Tetragonal Na5AuO2S from first principles

Na5AuO2S was built from Na5CuO2S (P4/mmm) by replacing Cu by Au.

We optimised the atoms and lattice with plane-wave PBE in VASP, keeping the symmetry. We then ran G0W0@PBE (VASP) and r2SCAN (Quantum ESPRESSO) on the result. For comparison we relaxed it with the machine-learned potential SevenNet-0.

Computing times, on virtual CPUs of a shared server
Method | k-points | One run
PBE (VASP) | 5×5×3 | not given
r2SCAN (Quantum ESPRESSO) | 5×5×3 | 4.2 min on 4 CPUs
HSE06 (Quantum ESPRESSO) | 3×3×2 | 4.6 min on 16 CPUs
G0W0@PBE (VASP) | 2×2×1 | not given
SevenNet-0 | n/a | under 1 s on 1 CPU
One run is the wall time to compute the 9-atom cell from scratch, at fixed geometry with those k-points, plus any analysis of its bands, orbitals and charges, which differs between methods.

The G0W0@PBE k-mesh misses a band edge, which was reached by a step of 0.21 eV along the PBE bands. The formation energy's elemental references include the S8 molecule.

Tetragonal, P4/mmm (No. 123), with a = 4.593 Å, c = 8.558 Å
O 2g (0, 0, 0.236)
Na 1b (0, 0, 1/2), 4i (0, 1/2, 0.268)
S 1d (1/2, 1/2, 1/2)
Au 1a (0, 0, 0)

At 0 K, PBE finds no imaginary vibration at the zone centre, though SevenNet-0 finds a vibration that is very soft or unstable.

Property | Method and value
Band gap (eV) | PBE gives 1.97, G0W0@PBE gives 3.49, r2SCAN gives 2.33
Formation energy (eV/atom) | PBE gives −1.096, SevenNet-0 gives −1.112
Volume per atom (Å³) | PBE gives 20.06, SevenNet-0 gives 19.85
Mean static permittivity | PBE gives 9.8
Bulk modulus (GPa) | PBE gives 37, SevenNet-0 gives 38
Harmonic-mean electron mass (m_e) | PBE gives 0.466, r2SCAN gives 0.868
Harmonic-mean hole mass (m_e) | PBE gives 1.48, r2SCAN gives 1.60
Mean electronic permittivity | PBE gives 3.39
Shear modulus (GPa) | PBE gives 16, SevenNet-0 gives 16
Debye temperature from elasticity (K) | PBE gives 267, SevenNet-0 gives 263
Highest TO phonon at Γ (cm⁻¹) | PBE gives 601, SevenNet-0 gives 597

In PBE the gap is indirect; the valence edge is mainly O p and Au d; the conduction edge is mainly Au d and Na s.